Relaxed structures: CoNiCuAl

In CoNiCuAl, one Al atom in 8 was replaced by Ga, Ge or Sn. All runs used one cell of 32 atoms, in which the atoms and the lattice relaxed.

CoNiCuAl (F-43m), relaxed in r2SCAN (VASP):
{"group": "F-43m", "cell": {"a": 5.628}, "sites": [["Al", "4c", 0.25, 0.25, 0.25], ["Co", "4a", 0, 0, 0], ["Cu", "4d", 0.25, 0.25, 0.75], ["Ni", "4b", 0, 0, 0.5]]}

Ga substituting for Al in CoNiCuAl (F-43m), 1 in 8, relaxed in r2SCAN (VASP):
{"group": "F-43m", "cell": {"a": 11.259}, "sites": [["Al", "4b", 0, 0, 0.5], ["Al", "24g", 0.0001, 0.25, 0.25], ["Co", "16e", 0.1247, 0.1247, 0.1247], ["Co", "16e", 0.1252, 0.1252, 0.6252], ["Cu", "4c", 0.25, 0.25, 0.25], ["Cu", "4d", 0.25, 0.25, 0.75], ["Cu", "24f", 0, 0, 0.2512], ["Ga", "4a", 0, 0, 0], ["Ni", "16e", 0.1249, 0.1249, 0.8751], ["Ni", "16e", 0.1252, 0.1252, 0.3748]]}

Ga substituting for Al in CoNiCuAl (F-43m), 1 in 8, relaxed in PBEsol (VASP):
{"group": "F-43m", "cell": {"a": 11.242}, "sites": [["Al", "4b", 0, 0, 0.5], ["Al", "24g", 0.0001, 0.25, 0.25], ["Co", "16e", 0.1246, 0.1246, 0.1246], ["Co", "16e", 0.1252, 0.1252, 0.6252], ["Cu", "4c", 0.25, 0.25, 0.25], ["Cu", "4d", 0.25, 0.25, 0.75], ["Cu", "24f", 0, 0, 0.2512], ["Ga", "4a", 0, 0, 0], ["Ni", "16e", 0.1248, 0.1248, 0.8752], ["Ni", "16e", 0.1252, 0.1252, 0.3748]]}

Ge substituting for Al in CoNiCuAl (F-43m), 1 in 8, relaxed in r2SCAN (VASP):
{"group": "F-43m", "cell": {"a": 11.258}, "sites": [["Al", "4b", 0, 0, 0.5], ["Al", "24g", 0.0004, 0.25, 0.25], ["Co", "16e", 0.1229, 0.1229, 0.1229], ["Co", "16e", 0.1255, 0.1255, 0.6255], ["Cu", "4c", 0.25, 0.25, 0.25], ["Cu", "4d", 0.25, 0.25, 0.75], ["Cu", "24f", 0, 0, 0.2532], ["Ge", "4a", 0, 0, 0], ["Ni", "16e", 0.124, 0.124, 0.876], ["Ni", "16e", 0.1255, 0.1255, 0.3745]]}

Ge substituting for Al in CoNiCuAl (F-43m), 1 in 8, relaxed in PBEsol (VASP):
{"group": "F-43m", "cell": {"a": 11.24}, "sites": [["Al", "4b", 0, 0, 0.5], ["Al", "24g", 0.0004, 0.25, 0.25], ["Co", "16e", 0.1228, 0.1228, 0.1228], ["Co", "16e", 0.1255, 0.1255, 0.6255], ["Cu", "4c", 0.25, 0.25, 0.25], ["Cu", "4d", 0.25, 0.25, 0.75], ["Cu", "24f", 0, 0, 0.2531], ["Ge", "4a", 0, 0, 0], ["Ni", "16e", 0.124, 0.124, 0.876], ["Ni", "16e", 0.1255, 0.1255, 0.3745]]}

Sn substituting for Al in CoNiCuAl (F-43m), 1 in 8, relaxed in r2SCAN (VASP):
{"group": "F-43m", "cell": {"a": 11.328}, "sites": [["Al", "4b", 0, 0, 0.5], ["Al", "24g", 0.0001, 0.25, 0.25], ["Co", "16e", 0.1254, 0.1254, 0.6254], ["Co", "16e", 0.128, 0.128, 0.128], ["Cu", "4c", 0.25, 0.25, 0.25], ["Cu", "4d", 0.25, 0.25, 0.75], ["Cu", "24f", 0, 0, 0.2522], ["Ni", "16e", 0.1253, 0.1253, 0.3747], ["Ni", "16e", 0.1282, 0.1282, 0.8718], ["Sn", "4a", 0, 0, 0]]}

Sn substituting for Al in CoNiCuAl (F-43m), 1 in 8, relaxed in PBEsol (VASP):
{"group": "F-43m", "cell": {"a": 11.307}, "sites": [["Al", "4b", 0, 0, 0.5], ["Al", "24g", 0.0001, 0.25, 0.25], ["Co", "16e", 0.1254, 0.1254, 0.6254], ["Co", "16e", 0.1278, 0.1278, 0.1278], ["Cu", "4c", 0.25, 0.25, 0.25], ["Cu", "4d", 0.25, 0.25, 0.75], ["Cu", "24f", 0, 0, 0.2522], ["Ni", "16e", 0.1253, 0.1253, 0.3747], ["Ni", "16e", 0.1281, 0.1281, 0.8719], ["Sn", "4a", 0, 0, 0]]}
